Relaxed structures from a DFT study of N on O's site in LiTaO3 (R3c)

They can include metastable forms and reference structures, such as a clean host or a free molecule. Learned potentials proposed many of the starting structures, and made any amorphous part.

A periodic cell (Li16NO47Ta16, charge +4, atomic moments summing to 0.8 μB), relaxed in r2SCAN:
80
Lattice="5.1374 -8.8982 0 -5.1374 -8.8982 0 -5.1374 -2.9661 -9.201" pbc="T T T"
Li -2.643 -16.319 -9.091
Li -5.221 -11.917 -9.119
Ta -2.658 -10.571 -8.587
Ta -5.231 -5.958 -8.554
Ta -7.634 -10.374 -8.483
Ta -5.132 -14.812 -8.423
Li -4.974 -17.821 -8.006
O -4.187 -19.544 -7.531
O -4.108 -16.155 -7.495
O -4.503 -13.296 -7.451
O -6.668 -11.7 -7.508
O -1.548 -11.725 -7.507
O -4.206 -10.569 -7.464
O -4.18 -7.325 -7.526
O -4.349 -4.531 -7.455
O -6.74 -15.141 -7.352
O -1.615 -15.038 -7.445
O -7.08 -8.861 -7.444
O -1.803 -9.07 -7.21
Li -7.514 -13.35 -6.893
Li -2.592 -13.368 -6.828
Li -5.202 -8.946 -6.827
Ta 0.131 -12.061 -6.419
Ta -2.84 -7.309 -6.229
Ta -2.618 -16.327 -6.124
Ta -5.132 -11.82 -6.149
N -1.082 -9.429 -6.112
O -1.01 -8.264 -5.376
O -3.217 -14.759 -5.182
O -6.202 -13.148 -5.214
O -1.009 -13.064 -5.215
O -5.805 -10.312 -5.173
O -3.642 -8.702 -5.184
O -3.562 -3.129 -5.152
O -3.606 -17.655 -5.107
O -3.525 -12.034 -5.134
O -6.112 -7.593 -5.133
O -3.277 -5.878 -5.14
Li -7.712 -10.386 -4.742
Li -0.094 -14.787 -4.547
Li -5.046 -14.512 -4.46
Li -2.776 -10.315 -4.423
Ta -2.527 -13.292 -3.885
Ta -5.19 -8.871 -3.846
Ta -2.557 -4.417 -3.848
Ta 0.164 -8.837 -3.67
O -1.502 -5.779 -2.955
O -1.526 -14.616 -2.908
O -4.173 -13.561 -2.854
O -1.91 -11.79 -2.879
O 0.989 -10.304 -2.874
O -4.124 -10.174 -2.891
O -1.573 -9.138 -2.938
O -1.864 -2.928 -2.851
O -1.667 -17.987 -2.812
O 0.96 -13.516 -2.842
O -4.5 -7.37 -2.836
O 0.754 -7.338 -2.809
Li -5.04 -11.836 -2.436
Li -2.451 -16.241 -2.336
Li -2.546 -7.453 -2.3
Li -0.028 -11.877 -2.195
Ta 0.031 -14.796 -1.612
Ta 2.596 -10.466 -1.583
Ta -2.573 -10.372 -1.551
Ta 0.008 -5.871 -1.524
O -3.615 -11.694 -0.62
O 1.567 -11.697 -0.555
O 1.85 -8.911 -0.581
O -3.172 -8.809 -0.642
O -0.992 -7.238 -0.617
O -0.728 -4.389 -0.576
O -1.041 -16.065 -0.537
O -0.629 -13.324 -0.523
O -0.962 -10.62 -0.526
O -3.559 -6.112 -0.479
O 1.626 -6.105 -0.493
O -0.931 -1.632 -0.518
Li -2.555 -13.303 -0.399
Li -5.097 -8.795 -0.324

A periodic cell (Li38NO113Ta38, charge +4, atomic moments summing to 0.8 μB), relaxed in r2SCAN:
190
Lattice="7.706 10.3812 4.6005 12.8434 -1.483 -4.6005 -5.1374 11.8642 -4.6005" pbc="T T T"
O 6.163 10.517 -7.553
O 8.643 11.616 -7.57
O 8.481 8.833 -7.545
Li 10.432 8.848 -6.884
Li 5.141 8.901 -6.842
Ta 7.835 10.17 -6.464
Ta 10.266 5.965 -6.199
Ta 2.582 10.38 -6.188
Ta 10.236 14.8 -6.178
N 6.591 12.824 -6.128
O 6.709 14.006 -5.438
O 4.524 7.501 -5.254
O 9.624 7.49 -5.25
O 6.713 9.17 -5.261
O 4.085 13.521 -5.266
O 12.201 2.956 -5.166
O 9.257 4.626 -5.236
O 11.885 5.698 -5.194
O 6.787 5.78 -5.227
O 1.571 9.055 -5.233
O 11.825 9.078 -5.248
O -0.91 10.185 -5.209
O 4.212 10.199 -5.223
O 9.297 10.236 -5.219
O 1.915 11.915 -5.241
O 12.212 11.911 -5.214
O 9.244 13.462 -5.168
O 11.895 14.591 -5.225
O 9.606 16.327 -5.208
O 11.84 17.925 -5.25
Li 10.26 2.998 -5.072
Li 2.6 7.431 -4.557
Li 12.833 7.43 -4.591
Li 7.705 7.501 -4.571
Li 10.305 11.841 -4.62
Li 0.014 11.859 -4.576
Li 12.79 16.25 -4.61
Li 4.953 11.899 -4.479
Li 7.788 16.609 -4.468
Ta 10.193 -0.2 -4.049
Ta 7.646 4.543 -3.984
Ta 15.377 17.655 -4.003
Ta 12.85 4.46 -3.893
Ta 0.04 8.929 -3.872
Ta 5.161 8.925 -3.895
Ta 10.267 8.932 -3.899
Ta -2.493 13.321 -3.906
Ta 2.545 13.339 -3.909
Ta 12.839 13.35 -3.876
Ta 10.297 17.815 -3.905
Ta 7.881 13.418 -3.717
Li 13.004 1.451 -3.477
O 8.644 3.077 -2.975
O 6.053 4.244 -2.952
O 6.174 7.594 -2.957
O 11.289 7.606 -2.953
O 5.81 10.467 -2.958
O 3.596 12.049 -2.958
O 6.126 13.127 -3.005
O 6.216 16.441 -3.009
O 16.426 16.44 -2.963
O 8.643 -0.215 -2.932
O 5.782 1.527 -2.922
O 3.568 3.127 -2.933
O 13.861 3.114 -2.948
O 8.377 5.948 -2.913
O 3.223 5.986 -2.923
O 13.476 5.972 -2.923
O 1.021 7.584 -2.926
O -1.618 8.672 -2.919
O 3.525 8.693 -2.921
O 8.64 8.673 -2.934
O 13.784 8.692 -2.927
O 0.679 10.437 -2.914
O 10.921 10.448 -2.931
O 16.08 10.423 -2.914
O -1.537 11.999 -2.934
O 8.69 11.965 -2.906
O 13.862 12.035 -2.911
O 11.195 13.143 -2.909
O 16.377 13.116 -2.919
O 0.915 13.15 -2.929
O -1.939 14.846 -2.9
O 3.236 14.87 -2.936
O 8.465 14.918 -2.88
O 13.497 14.893 -2.936
O 1.025 16.462 -2.95
O 11.296 16.477 -2.938
O 3.523 17.581 -2.916
O 8.644 17.601 -2.931
O 13.789 17.611 -2.933
O 10.934 19.326 -2.933
O 11.225 4.162 -2.83
O 11.077 1.326 -2.685
Li 15.428 14.792 -2.353
Li 7.66 1.41 -2.295
Li 15.396 5.916 -2.292
Li 0.018 5.967 -2.284
Li 5.142 5.965 -2.295
Li 10.322 5.999 -2.3
Li 7.711 10.336 -2.271
Li 2.604 10.39 -2.272
Li 12.86 10.384 -2.292
Li -0.018 14.835 -2.251
Li 5.186 14.818 -2.318
Li 7.745 19.303 -2.285
Li 10.361 14.849 -2.214
Ta 0.019 2.976 -1.669
Ta 10.005 3.081 -1.702
Ta 5.155 2.97 -1.621
Ta 2.576 7.424 -1.585
Ta 7.716 7.396 -1.587
Ta 12.837 7.44 -1.615
Ta 0.033 11.878 -1.568
Ta 5.163 11.873 -1.591
Ta 10.325 11.859 -1.554
Ta 15.409 11.85 -1.586
Ta 2.597 16.236 -1.629
Ta 12.818 16.349 -1.627
Ta 5.159 20.756 -1.574
Ta 7.713 16.392 -1.534
O 11.81 6.11 -0.664
O 4.527 13.42 -0.672
O 14.785 13.408 -0.654
O 6.726 15.005 -0.656
O 4.134 19.418 -0.651
O 1.938 0.043 -0.647
O 4.125 1.649 -0.648
O 6.77 2.782 -0.624
O 4.472 4.486 -0.631
O 9.587 4.488 -0.597
O 1.544 6.105 -0.626
O 6.688 6.092 -0.646
O 4.215 7.196 -0.614
O 9.355 7.192 -0.608
O 14.482 7.176 -0.638
O 7.075 8.944 -0.637
O 17.294 8.863 -0.643
O 1.941 8.958 -0.627
O 12.208 8.959 -0.635
O 9.297 10.543 -0.614
O 14.421 10.536 -0.62
O 4.156 10.564 -0.638
O 19.538 10.583 -0.591
O 1.669 11.667 -0.614
O 6.8 11.665 -0.622
O 11.949 11.668 -0.613
O 17.076 11.656 -0.566
O 9.64 13.403 -0.634
O 1.574 14.984 -0.621
O 11.842 15.023 -0.635
O 4.228 16.123 -0.627
O 9.355 16.14 -0.608
O 1.888 17.801 -0.649
O 7.035 17.872 -0.614
O 1.658 20.545 -0.632
O 1.575 2.759 -0.546
Li 5.141 8.888 -0.055
Li 2.544 4.454 0.018
Li 10.286 8.908 0.016
Li 15.325 8.852 0.01
Li 2.596 13.344 0.031
Li 12.858 13.348 0.005
Li 7.718 13.357 -0.018
Li 5.147 17.815 0.045
Li 7.656 4.483 0.065
Ta 5.1 5.868 0.684
Ta 10.302 5.964 0.737
Ta 2.586 10.379 0.715
Ta 7.727 10.357 0.695
Ta 12.853 10.367 0.723
Ta 10.299 14.843 0.711
Ta 5.15 14.854 0.689
O 3.492 5.695 1.7
O 5.815 7.422 1.657
O 10.967 7.454 1.687
O 3.601 9.044 1.651
O 13.867 9.046 1.657
O 8.733 9.05 1.664
O 6.088 10.161 1.695
O 11.21 10.155 1.674
O 8.364 11.89 1.694
O 6.149 13.506 1.652
O 8.632 14.638 1.677
O 5.798 16.344 1.697
Li 5.158 11.862 2.149
Li 7.765 7.392 2.206
Li 10.302 11.831 2.286
Ta 5.183 8.776 2.921
Li 7.725 10.4 4.28

A periodic cell (Li16NO47Ta16, charge +4, atomic moments summing to 0.8 μB), relaxed in r2SCAN:
80
Lattice="5.1374 -8.8982 0 -5.1374 -8.8982 0 -5.1374 -2.9661 -9.201" pbc="T T T"
Li -2.674 -16.315 -9.156
Li -5.143 -11.844 -9.196
Ta -5.183 -6.049 -8.557
Ta -5.137 -14.785 -8.483
Ta -7.716 -10.365 -8.475
Ta -2.633 -10.324 -8.515
O -4.109 -16.098 -7.536
O -6.792 -15.087 -7.532
O -1.621 -14.984 -7.488
O -4.559 -13.281 -7.465
O -6.761 -11.685 -7.49
O -1.629 -11.72 -7.488
O -4.255 -10.587 -7.542
O -7.097 -8.834 -7.488
O -4.168 -7.284 -7.51
O -4.356 -4.493 -7.499
O -4.257 -19.486 -7.424
Li -5.124 -17.724 -7.398
O -1.942 -8.897 -7.433
Li -7.525 -13.422 -6.963
Li -5.193 -8.923 -6.853
Li -2.692 -13.374 -6.832
Ta -0.056 -12.085 -6.538
Ta -2.573 -16.285 -6.188
Ta -5.169 -11.795 -6.188
Ta -2.667 -7.37 -6.21
O -3.624 -17.589 -5.183
O -3.225 -14.736 -5.243
O -6.309 -13.055 -5.218
O -1.017 -13.086 -5.223
O -3.569 -12.057 -5.174
O -5.761 -10.241 -5.247
O -3.565 -8.686 -5.166
O -6.09 -7.571 -5.184
O -0.951 -7.511 -5.194
O -3.239 -5.786 -5.246
O 1.287 -11.615 -4.909
Li -5.135 -14.612 -4.836
Li -7.559 -10.169 -4.654
Li -0.035 -14.764 -4.547
Li -2.818 -10.384 -4.41
N 0.388 -10.883 -4.189
Ta -2.59 -13.347 -3.881
Ta -5.156 -8.831 -3.877
Ta -0.051 -8.589 -3.942
Ta -2.542 -4.517 -3.777
O 0.91 -10.354 -3.049
O -1.61 -9.156 -3.017
O -1.688 -18.037 -2.931
O -1.579 -14.649 -2.921
O -4.259 -13.581 -2.916
O 0.9 -13.533 -2.905
O -1.988 -11.809 -2.9
O -4.154 -10.157 -2.894
O -4.51 -7.349 -2.863
O -1.595 -5.831 -2.881
O -1.928 -2.943 -2.865
O 0.7 -7.371 -2.798
Li -5.093 -11.839 -2.476
Li -2.5 -16.335 -2.279
Li -2.613 -7.465 -2.233
Li -0.129 -11.971 -2.126
Ta -0.027 -14.795 -1.579
Ta -2.568 -10.386 -1.576
Ta 2.655 -10.402 -1.526
Ta 0.003 -5.905 -1.547
O -3.185 -8.807 -0.652
O 1.919 -8.849 -0.652
O -1.053 -16.118 -0.607
O -0.656 -13.264 -0.615
O -3.598 -11.687 -0.609
O 1.55 -11.667 -0.621
O -0.928 -10.562 -0.616
O -1.021 -7.208 -0.581
O 1.622 -6.065 -0.552
O -0.73 -4.392 -0.606
Li -5.104 -8.818 -0.528
O -3.568 -6.124 -0.535
O -0.902 -1.632 -0.549
Li -2.525 -13.27 -0.014

A periodic cell (Li16NO47Ta16, charge +5), relaxed in HSE06:
80
Lattice="5.1374 -8.8982 0 -5.1374 -8.8982 0 -5.1374 -2.9661 -9.201" pbc="T T T"
Li -2.644 -16.346 -9.102
Li -5.248 -11.938 -9.127
Ta -2.651 -10.624 -8.626
Ta -5.274 -5.952 -8.583
Ta -7.635 -10.381 -8.481
Ta -5.138 -14.829 -8.411
Li -4.875 -17.831 -8.146
O -4.181 -19.558 -7.524
O -4.129 -16.168 -7.475
O -1.628 -15.045 -7.454
O -6.645 -11.68 -7.509
O -1.529 -11.695 -7.487
O -4.247 -7.32 -7.523
O -4.329 -4.564 -7.465
O -4.53 -13.313 -7.441
O -4.158 -10.572 -7.448
O -7.114 -8.864 -7.437
O -6.746 -15.172 -7.304
O -1.8 -9.024 -7.145
Li -7.473 -13.327 -6.914
Li -5.228 -8.976 -6.853
Li -2.592 -13.366 -6.825
Ta 0.155 -12.103 -6.426
Ta -5.115 -11.814 -6.158
N -1.059 -9.279 -6.179
Ta -2.95 -7.213 -6.225
Ta -2.624 -16.317 -6.125
O -1.033 -8.324 -5.389
O -3.208 -14.761 -5.179
O -6.21 -13.116 -5.211
O -1.013 -13.065 -5.221
O -5.769 -10.3 -5.182
O -3.602 -8.656 -5.165
O -3.647 -17.633 -5.093
O -3.529 -12.047 -5.128
O -6.135 -7.612 -5.129
O -3.358 -5.814 -5.124
O -3.566 -3.118 -5.146
Li -7.701 -10.381 -4.821
Li -0.145 -14.787 -4.538
Li -5.037 -14.46 -4.457
Li -2.845 -10.337 -4.363
Ta -2.52 -13.287 -3.892
Ta -5.204 -8.872 -3.841
Ta -2.549 -4.415 -3.848
Ta 0.215 -8.862 -3.598
O -1.547 -9.152 -2.97
O -1.488 -5.767 -2.98
O -1.509 -14.599 -2.909
O -4.152 -13.578 -2.853
O -1.926 -11.785 -2.882
O -4.121 -10.159 -2.886
O -1.659 -18.002 -2.809
O 0.985 -13.505 -2.805
O 1.006 -10.324 -2.822
O -4.521 -7.37 -2.827
O 0.774 -7.358 -2.762
O -1.855 -2.936 -2.839
Li -5.014 -11.851 -2.473
Li -2.426 -16.23 -2.375
Li -2.542 -7.458 -2.313
Li -0.045 -11.887 -2.185
Ta 0.039 -14.787 -1.631
Ta 2.612 -10.512 -1.58
Ta -2.582 -10.391 -1.535
Ta 0.025 -5.886 -1.523
O -3.621 -11.699 -0.625
O 1.847 -8.942 -0.58
O -3.147 -8.819 -0.64
O -1.001 -7.215 -0.614
O -0.722 -4.385 -0.592
O -1.048 -16.043 -0.515
O -0.622 -13.342 -0.494
O 1.578 -11.693 -0.52
O -0.974 -10.653 -0.515
O -3.57 -6.136 -0.477
O 1.615 -6.119 -0.479
O -0.925 -1.607 -0.512
Li -2.556 -13.322 -0.448
Li -5.076 -8.771 -0.351

A periodic cell (Li16NO47Ta16, charge +4, net moment 1 μB), relaxed in HSE06:
80
Lattice="5.1374 -8.8982 0 -5.1374 -8.8982 0 -5.1374 -2.9661 -9.201" pbc="T T T"
Li -2.637 -16.341 -9.148
Li -5.27 -11.91 -9.096
Ta -2.786 -10.402 -8.824
Ta -5.096 -14.85 -8.485
Ta -7.722 -10.365 -8.464
Ta -5.144 -6.02 -8.51
O -4.058 -16.121 -7.506
O -6.732 -15.25 -7.48
O -4.558 -13.34 -7.462
O -6.709 -11.689 -7.522
O -4.213 -10.621 -7.537
O -7.061 -8.85 -7.473
O -4.073 -7.285 -7.509
O -4.186 -19.479 -7.386
O -1.565 -15.01 -7.42
O -4.332 -4.503 -7.449
O -1.643 -11.444 -7.257
O -1.809 -9.288 -7.17
Li -7.456 -13.442 -7.058
Li -4.942 -17.688 -6.855
Li -5.111 -8.943 -6.927
Li -2.659 -13.413 -6.744
N -1.562 -10.381 -6.42
Ta 0.249 -12.085 -6.308
Ta -2.531 -16.307 -6.176
Ta -5.156 -11.825 -6.182
Ta -2.611 -7.372 -6.084
O -3.647 -17.61 -5.196
O -3.162 -14.771 -5.185
O -6.201 -13.175 -5.236
O -0.983 -13.022 -5.22
O -3.554 -12.082 -5.175
O -5.799 -10.328 -5.195
O -3.607 -8.731 -5.182
O -0.942 -7.728 -5.155
O -6.119 -7.604 -5.089
O -3.224 -5.907 -5.143
O -3.498 -3.122 -5.096
Li -5.114 -14.758 -4.856
Li -2.589 -19.213 -4.621
Li -0.06 -14.782 -4.492
Li -2.73 -10.388 -4.449
Ta -2.583 -13.295 -3.863
Ta -5.134 -8.909 -3.885
Ta -2.535 -4.446 -3.852
Ta 0.095 -8.721 -3.73
O 1.01 -10.21 -2.954
Li -2.398 -16.268 -2.889
O -1.513 -14.589 -2.939
O 0.979 -13.59 -2.875
O -4.186 -13.539 -2.854
O -1.928 -11.765 -2.922
O -4.125 -10.179 -2.865
O -1.576 -9.129 -2.928
O -1.539 -5.8 -2.904
O -1.619 -18.042 -2.838
O -4.557 -7.427 -2.8
O 0.778 -7.327 -2.777
O -1.876 -2.961 -2.844
Li 0.002 -11.876 -2.347
Li -5.046 -11.829 -2.345
Li -2.615 -7.453 -2.258
Ta -0.003 -14.801 -1.557
Ta 2.596 -10.474 -1.613
Ta -2.535 -10.37 -1.563
Ta -0.087 -5.866 -1.59
Li -5.126 -8.87 -0.846
O -1.069 -16.129 -0.575
O -0.657 -13.305 -0.593
O -3.612 -11.651 -0.609
O 1.548 -11.722 -0.618
O 1.829 -8.923 -0.583
O -3.162 -8.813 -0.632
O -0.983 -7.195 -0.579
O -3.532 -6.143 -0.55
O -0.697 -4.382 -0.568
O -0.964 -10.613 -0.529
O 1.609 -5.985 -0.514
O -0.977 -1.666 -0.512
Li -2.545 -13.177 -0.072

A periodic cell (Li16NO47Ta16, charge +3, net moment 2 μB), relaxed in HSE06:
80
Lattice="5.1374 -8.8982 0 -5.1374 -8.8982 0 -5.1374 -2.9661 -9.201" pbc="T T T"
Li -5.126 -11.859 -9.181
Ta -5.142 -14.811 -8.475
Ta -2.577 -10.348 -8.454
Ta -5.169 -6.034 -8.549
Ta -7.739 -10.367 -8.433
O -4.097 -16.14 -7.542
O -6.734 -15.071 -7.471
O -1.605 -15.079 -7.49
O -4.51 -13.284 -7.537
O -6.705 -11.69 -7.52
O -1.496 -11.638 -7.455
O -4.189 -10.589 -7.473
O -7.036 -8.88 -7.462
O -1.905 -8.856 -7.488
O -4.101 -7.245 -7.541
O -4.372 -4.483 -7.522
O -4.204 -19.487 -7.395
Li -2.566 -13.322 -7.092
Li -5.134 -17.722 -7.009
Li -7.568 -13.415 -6.847
Li -5.077 -8.913 -6.848
Ta 0.088 -12.146 -6.338
Ta -2.578 -16.426 -6.221
Ta -5.168 -11.854 -6.191
Ta -2.585 -7.423 -6.177
O -1.041 -13.328 -5.349
O -3.654 -17.681 -5.227
O -3.347 -14.893 -5.202
O -6.175 -13.166 -5.239
O -3.517 -12.133 -5.21
O -5.749 -10.346 -5.179
O -3.655 -8.697 -5.25
O -0.956 -7.806 -5.175
O -6.136 -7.63 -5.154
O -3.148 -5.899 -5.192
O -3.555 -3.18 -5.156
Li -3.002 -10.369 -4.685
Li -0.183 -5.951 -4.678
Li 2.537 -10.403 -4.563
Li -5.096 -5.962 -4.55
N -1.015 -11.007 -4.331
Ta -2.672 -13.574 -4.077
Ta -5.17 -8.853 -3.86
Ta -2.549 -4.416 -3.854
Ta 0.062 -8.776 -3.737
O -1.542 -11.637 -3.385
O -4.024 -10.19 -2.971
O -1.611 -17.998 -2.853
O -1.537 -14.587 -2.936
O 0.981 -13.568 -2.871
O -4.12 -13.52 -2.864
O 1.042 -10.165 -2.877
O -4.503 -7.351 -2.902
O 0.741 -7.327 -2.851
O -1.479 -5.744 -2.945
O -1.907 -2.9 -2.894
O -1.579 -9.016 -2.779
Li -5.055 -11.827 -2.402
Li -2.562 -7.295 -2.332
Li -2.479 -16.29 -2.176
Li 0.2 -11.869 -2.132
Ta -0.003 -14.802 -1.57
Ta 2.599 -10.364 -1.542
Ta -2.622 -10.228 -1.501
Ta 0.001 -5.92 -1.545
O -3.567 -11.68 -0.691
O -1.039 -16.102 -0.626
O -0.627 -13.261 -0.637
O 1.563 -11.676 -0.614
O -0.968 -10.615 -0.633
O 1.97 -8.848 -0.56
O -1.029 -7.202 -0.595
O -3.524 -6.157 -0.554
O 1.618 -6.124 -0.555
O -0.684 -4.394 -0.616
O -3.299 -8.836 -0.53
O -0.917 -1.669 -0.54
Li -0.104 -17.733 -0.094
Li -2.545 -13.317 -0.019
Li 2.491 -13.325 -0.034

A periodic cell (Li16NO47Ta16, charge +2, net moment 1 μB), relaxed in HSE06:
80
Lattice="5.1374 -8.8982 0 -5.1374 -8.8982 0 -5.1374 -2.9661 -9.201" pbc="T T T"
Li -2.591 -16.307 -9.171
Li -5.227 -11.913 -9.165
Ta -2.605 -10.618 -8.563
Ta -5.128 -14.829 -8.494
Ta -7.666 -10.368 -8.504
Ta -5.114 -6.014 -8.503
O -4.173 -19.549 -7.567
O -4.057 -16.105 -7.563
O -1.558 -11.877 -7.633
O -6.749 -15.232 -7.512
O -1.578 -15.051 -7.482
O -4.552 -13.309 -7.504
O -6.67 -11.682 -7.538
O -4.154 -10.575 -7.459
O -7.071 -8.861 -7.497
O -4.049 -7.291 -7.529
O -4.43 -4.443 -7.544
Li -4.784 -17.786 -7.051
Li -7.606 -13.359 -6.95
Li -2.609 -13.397 -6.861
Li -5.111 -8.908 -6.863
O -1.58 -9.402 -6.738
Ta 0.05 -11.994 -6.32
Ta -2.544 -16.286 -6.176
Ta -5.158 -11.838 -6.164
Ta -2.587 -7.342 -6.059
N -0.927 -10.069 -5.754
O -3.651 -17.609 -5.289
O -3.184 -14.765 -5.218
O -6.204 -13.154 -5.235
O -1.014 -13.106 -5.214
O -3.542 -12.081 -5.183
O -5.793 -10.319 -5.199
O -3.619 -8.673 -5.168
O -6.093 -7.612 -5.169
O -3.263 -5.856 -5.185
O -3.577 -3.13 -5.182
O -0.975 -7.458 -5.072
Li 2.506 -10.346 -4.657
Li -5.121 -14.725 -4.566
Li -0.056 -14.805 -4.508
Li -2.753 -10.365 -4.481
Ta -2.565 -13.325 -3.873
Ta -5.172 -8.883 -3.852
Ta -0.005 -8.8 -3.888
Ta -2.573 -4.442 -3.857
O 0.98 -10.187 -2.999
O -1.632 -9.134 -2.958
O -1.67 -17.973 -2.868
O -1.549 -14.631 -2.911
O -4.183 -13.57 -2.878
O 0.939 -13.549 -2.889
O -1.935 -11.787 -2.939
O -4.148 -10.196 -2.914
O -4.537 -7.367 -2.867
O 0.667 -7.36 -2.889
O -1.553 -5.701 -2.88
O -1.914 -2.899 -2.927
Li -2.535 -16.269 -2.366
Li -5.098 -11.859 -2.291
Li -0.015 -11.844 -2.305
Li -2.571 -7.407 -2.283
Ta 0.009 -14.81 -1.561
Ta -2.569 -10.364 -1.59
Ta 2.589 -10.449 -1.645
Ta 0.051 -5.939 -1.546
O 1.53 -11.681 -0.652
O -3.179 -8.829 -0.656
O -0.646 -13.293 -0.615
O -3.593 -11.682 -0.642
O -0.967 -10.606 -0.585
O 1.871 -8.894 -0.6
O -0.983 -7.253 -0.631
O -3.501 -6.125 -0.592
O -0.628 -4.423 -0.584
O -0.966 -1.739 -0.616
O -1.028 -16.071 -0.512
O 1.655 -6.138 -0.513
Li -2.568 -13.265 -0.118
Li -5.102 -8.905 -0.067

A periodic cell (Li16NO47Ta16, charge +1, net moment 2 μB), relaxed in HSE06:
80
Lattice="5.1374 -8.8982 0 -5.1374 -8.8982 0 -5.1374 -2.9661 -9.201" pbc="T T T"
Li -7.677 -16.313 -9.178
Li -2.617 -16.325 -9.184
Li -5.134 -11.869 -9.158
Ta -5.139 -14.82 -8.485
Ta -7.711 -10.386 -8.477
Ta -2.567 -10.389 -8.468
Ta -5.163 -6.024 -8.53
O -4.394 -4.47 -7.599
O -4.21 -19.513 -7.511
O -4.115 -16.123 -7.522
O -6.761 -15.082 -7.513
O -1.615 -15.039 -7.5
O -4.52 -13.296 -7.517
O -6.697 -11.684 -7.515
O -1.54 -11.713 -7.515
O -4.196 -10.598 -7.505
O -7.092 -8.854 -7.509
O -1.911 -8.884 -7.482
O -4.132 -7.266 -7.52
Li -5.098 -17.75 -6.993
Li -7.606 -13.395 -6.895
Li -2.608 -13.357 -6.875
Li -5.149 -8.918 -6.859
Ta 0.076 -12.09 -6.341
Ta -2.58 -16.318 -6.173
Ta -5.145 -11.855 -6.177
Ta -2.577 -7.435 -6.172
O -3.611 -17.615 -5.21
O -3.195 -14.773 -5.218
O -6.149 -13.167 -5.219
O -0.993 -13.183 -5.238
O -3.506 -12.076 -5.213
N -0.534 -10.384 -5.186
O -5.774 -10.33 -5.214
O -3.585 -8.731 -5.206
O -0.938 -7.654 -5.188
O -6.085 -7.629 -5.206
O -3.188 -5.897 -5.22
O -3.513 -3.195 -5.229
Li -5.136 -14.792 -4.605
Li 2.539 -10.385 -4.596
Li 0.006 -14.852 -4.535
Li -2.745 -10.388 -4.458
Ta -2.583 -13.341 -3.876
Ta -5.166 -8.886 -3.874
Ta -2.565 -4.457 -3.875
Ta 0.009 -8.794 -3.791
O -1.932 -11.777 -2.962
O -1.648 -18.005 -2.904
O -1.562 -14.629 -2.911
O 0.938 -13.566 -2.918
O -4.197 -13.533 -2.896
O -4.137 -10.189 -2.91
O 0.982 -10.178 -2.906
O -1.631 -9.084 -2.9
O -4.522 -7.36 -2.919
O 0.714 -7.297 -2.888
O -1.546 -5.756 -2.913
O -1.956 -2.912 -2.926
Li -0.006 -11.864 -2.298
Li -5.147 -11.845 -2.322
Li -2.597 -7.402 -2.27
Li -2.517 -16.297 -2.246
Ta -0.002 -14.821 -1.578
Ta -2.577 -10.397 -1.565
Ta 2.566 -10.385 -1.574
Ta 0.014 -5.937 -1.565
O -1.016 -16.127 -0.621
O -0.625 -13.293 -0.62
O -3.574 -11.721 -0.644
O 1.559 -11.688 -0.616
O -0.943 -10.594 -0.605
O -3.193 -8.853 -0.623
O 1.947 -8.852 -0.606
O -0.996 -7.231 -0.609
O -3.507 -6.154 -0.608
O 1.628 -6.129 -0.569
O -0.67 -4.402 -0.625
O -0.936 -1.708 -0.613
Li -5.14 -8.894 -0.107

A periodic cell (Li16NO47Ta16, net moment 1 μB), relaxed in HSE06:
80
Lattice="5.1374 -8.8982 0 -5.1374 -8.8982 0 -5.1374 -2.9661 -9.201" pbc="T T T"
Li -7.696 -16.31 -9.197
Li -5.132 -11.866 -9.175
Li -7.701 -7.42 -9.189
Li -5.13 -2.974 -9.191
Ta -5.137 -14.831 -8.479
Ta -7.709 -10.38 -8.473
Ta -2.569 -10.393 -8.479
Ta -5.142 -5.96 -8.498
O -4.476 -4.41 -7.566
O -4.208 -19.49 -7.518
O -4.122 -16.127 -7.508
O -6.766 -15.061 -7.514
O -1.624 -15.037 -7.517
O -4.513 -13.299 -7.518
O -6.704 -11.685 -7.505
O -1.558 -11.714 -7.535
O -4.199 -10.602 -7.513
O -1.921 -8.873 -7.505
O -7.078 -8.847 -7.512
O -4.128 -7.248 -7.515
Li -5.095 -17.778 -6.932
Li -7.691 -13.367 -6.898
Li -2.584 -13.362 -6.88
Li -5.145 -8.909 -6.882
Ta -2.562 -16.314 -6.167
Ta -5.14 -11.868 -6.175
Ta 0.009 -11.926 -6.218
Ta -2.575 -7.435 -6.18
O -3.549 -17.579 -5.181
O -3.184 -14.764 -5.223
O -6.138 -13.175 -5.21
O -0.987 -13.193 -5.209
O -3.509 -12.083 -5.21
O -5.767 -10.333 -5.218
N -0.665 -10.345 -5.196
O -3.577 -8.726 -5.209
O -6.057 -7.619 -5.213
O -0.93 -7.646 -5.215
O -3.185 -5.897 -5.219
O -3.507 -3.201 -5.22
Li -5.117 -14.835 -4.579
Li 2.544 -10.38 -4.593
Li -5.124 -5.943 -4.573
Li -2.626 -10.397 -4.545
Ta -2.568 -13.339 -3.876
Ta -5.146 -8.896 -3.881
Ta -0.027 -8.892 -3.86
Ta -2.571 -4.455 -3.88
O -1.643 -18.012 -2.919
O -1.569 -14.643 -2.899
O 0.936 -13.568 -2.915
O -4.194 -13.542 -2.906
O -1.933 -11.796 -2.929
O -4.13 -10.194 -2.909
O 0.982 -10.207 -2.915
O -4.514 -7.368 -2.915
O 0.651 -7.319 -2.923
O -1.563 -5.75 -2.903
O -1.949 -2.916 -2.927
O -1.632 -9.061 -2.849
Li -0.007 -11.875 -2.28
Li -2.585 -7.402 -2.264
Li 2.569 -7.418 -2.291
Li -0.002 -2.969 -2.281
Ta 0 -14.835 -1.579
Ta -2.564 -10.374 -1.574
Ta 2.567 -10.388 -1.584
Ta 0.013 -5.948 -1.583
O -1.002 -16.138 -0.612
O -0.622 -13.3 -0.616
O -3.565 -11.693 -0.623
O 1.565 -11.688 -0.614
O -0.936 -10.598 -0.601
O -3.199 -8.851 -0.602
O 1.94 -8.852 -0.627
O -0.998 -7.228 -0.598
O -3.502 -6.146 -0.61
O 1.639 -6.144 -0.595
O -0.624 -4.394 -0.631
O -0.938 -1.703 -0.624
